Crystal record: ZrNb2Cd (P42/mmc)

This crystal was built from TiNb2Sn (P42/mmc) by replacing Sn by Cd, then replacing Ti by Zr.

How was it computed?
r2SCAN: meta-GGA DFT (our DFT code), gave the structure
HSE06: hybrid DFT (our DFT code), relaxed for itself
PBEsol: plane-wave DFT (our DFT code), relaxed for itself
SevenNet-l3i5: machine-learned potential, relaxed for itself

Computing times, on virtual CPUs of a shared AMD EPYC server
Method | k-points | One run
r2SCAN (our DFT code) | 7×7×7 | 50 s on 1 CPU
r2SCAN (VASP) | 7×7×7 | not given
PBEsol (our DFT code) | 7×7×7 | 22 s on 1 CPU
r2SCAN-L (VASP) | 7×7×7 | not given
r2SCAN+D3(BJ)-ATM (our DFT code) | 7×7×7 | 31 s on 1 CPU
HSE06 (our DFT code) | 7×7×7 | 44 s on 8 CPUs
HISS (our DFT code) | 7×7×7 | 47 s on 8 CPUs
SevenNet-l3i5 | n/a | under 1 s on 1 CPU
PBEsol+DMFT (w2dynamics) | 6×6×6 | not given
One run is the wall time to compute the 8-atom cell from scratch, at fixed geometry with those k-points, plus any analysis of its bands, orbitals and charges, which differs between methods. DMFT's k-points and times are for primitive cells, which can have fewer atoms, and one run covers its bands and all the iterations of its loop.

HSE06 tends to make a metal's bands too wide and its moments too large, so a GGA is often nearer to measurement. The density of states is a broadened average over interpolated bands, and can be 20% or more from the value at the Fermi level itself.

Where are the atoms?
The crystal is tetragonal, P42/mmc (No. 131), with a = 5.343 Å, c = 5.475 Å. Its sites are Zr 2e (0, 0, 1/4); Nb 4k (1/2, 0.248, 0); Cd 2c (0, 1/2, 0).

What is known of its stability?
At 0 K, PBEsol finds no imaginary vibration at the zone centre. In r2SCAN it is unstable against its elements.

What does the calculation predict?
Property | r2SCAN | HSE06 | PBEsol | SevenNet-l3i5
Formation energy (eV/atom) | 0.106 | 0.148 | 0.098 | 0.062
Volume per atom (Å³) | 19.54 | 19.42 | 18.94 | 19.95
Bulk modulus (GPa) | n/a | n/a | 143 | 144
Density of states within 0.4 eV of E_F (states/eV per atom) | 1.11 | 0.88 | 1.18 | n/a
Shear modulus (GPa) | n/a | n/a | 36 | 34

It has no band gap in r2SCAN, and the states at the Fermi level are mainly Nb d and Zr d. It has none in HSE06 or HISS either. Dynamical mean-field theory (PBEsol+DMFT in w2dynamics; U = 3 eV and J = 0.48 eV on Nb d) describes the paramagnet at 600 K. Such results depend on U and J. The paramagnet is a Fermi liquid. It has a mass enhancement of 1.2 and no large unscreened d moment.